Relaxed structures: La5YO9

In La5YO9, one O atom in 18 (site 2 of 5) was replaced by N or P. All runs used one cell of 30 atoms, in which the atoms and the lattice relaxed.

N substituting for O (site 2 of 5) in La5YO9 (R3), 1 in 18, spin-polarized, relaxed in PBE (VASP):
30
Lattice="-3.3816 5.8571 0 3.3816 5.8571 0 0 -3.9048 -12.2426" pbc="T T T"
O 0.992 -2.036 -12.223
O -2.26 0.159 -12.223
O 1.268 1.877 -12.223
La 0 3.905 -10.765
La 0 0 -10.696
Y 0 7.81 -10.649
O -1.19 1.972 -10.111
O 2.269 3.84 -10.111
O -1.078 5.902 -10.111
O 0 3.905 -8.365
O 0 0 -8.287
O 0 7.81 -8.323
La -1.129 1.986 -7.614
La 2.226 3.887 -7.614
La -1.098 5.842 -7.614
O 1.099 2.018 -6.131
O -2.184 3.896 -6.131
O 1.084 5.8 -6.131
La 0 0 -4.643
La 0 7.81 -4.592
Y 0 3.905 -4.513
O -1.086 2.02 -3.99
O 2.176 3.906 -3.99
O -1.089 5.788 -3.99
O 0 0 -2.261
O 0 3.905 -2.195
N 0 7.81 -2.065
La -1.071 1.932 -1.48
La 2.244 3.964 -1.48
La -1.173 5.818 -1.48

P substituting for O (site 2 of 5) in La5YO9 (R3), 1 in 18, spin-polarized, relaxed in PBE (VASP):
30
Lattice="-3.4427 5.9629 0 3.4427 5.9629 0 0 -3.9753 -12.3316" pbc="T T T"
O 0.878 -2.185 -12.192
O -2.331 0.332 -12.192
O 1.453 1.852 -12.192
La 0 3.975 -10.836
La 0 0 -10.659
Y 0 7.951 -10.698
O -1.159 2.021 -10.143
O 2.272 3.948 -10.143
O -1.113 5.956 -10.143
O 0 3.975 -8.374
O 0 7.951 -8.419
O 0 0 -8.312
La -1.165 2.037 -7.695
La 2.261 3.936 -7.695
La -1.096 5.953 -7.695
O 1.222 2.021 -6.231
O -2.304 3.894 -6.231
O 1.082 6.011 -6.231
La 0 0 -4.773
La 0 7.951 -4.769
Y 0 3.975 -4.582
O -1.047 2.06 -4.108
O 2.183 4.026 -4.108
O -1.135 5.84 -4.108
O 0 0 -2.371
O 0 3.975 -2.243
P 0 7.951 -1.889
La -0.779 1.948 -1.481
La 2.145 4.315 -1.481
La -1.366 5.663 -1.481
